Relaxed structures: Pd2Ni5

In Pd2Ni5, the spins of the Ni atoms were started parallel, alternating in sign from one plane of Ni to the next, or absent. Indices refer to the conventional cell of the ordered crystal (R-3m). On the cubic axes of the simpler crystal in which Ni and Pd aren't told apart, (11-20) is of the type {110}. The atoms, the lattice and the sizes of the moments relaxed in each state.

Pd2Ni5 (started in R-3m), spins alternating (11-20) planes, relaxed in PBEsol (VASP):
{"group": "C2/m", "cell": {"a": 4.469, "b": 2.576, "c": 14.333, "beta": 95.88}, "sites": [["Ni", "2d", 0, 0.5, 0.5], ["Ni", "4i", 0.1439, 0.5, 0.9335], ["Ni", "4i", 0.2115, 0, 0.6337], ["Pd", "4i", 0.0723, 0, 0.2164]]}

Pd2Ni5 (R-3m), no spin, relaxed in PBEsol (VASP):
{"group": "R-3m", "cell": {"a": 2.579, "c": 42.747}, "sites": [["Ni", "3b", 0, 0, 0.5], ["Ni", "6c", 0, 0, 0.2112], ["Ni", "6c", 0, 0, 0.3555], ["Pd", "6c", 0, 0, 0.0721]]}
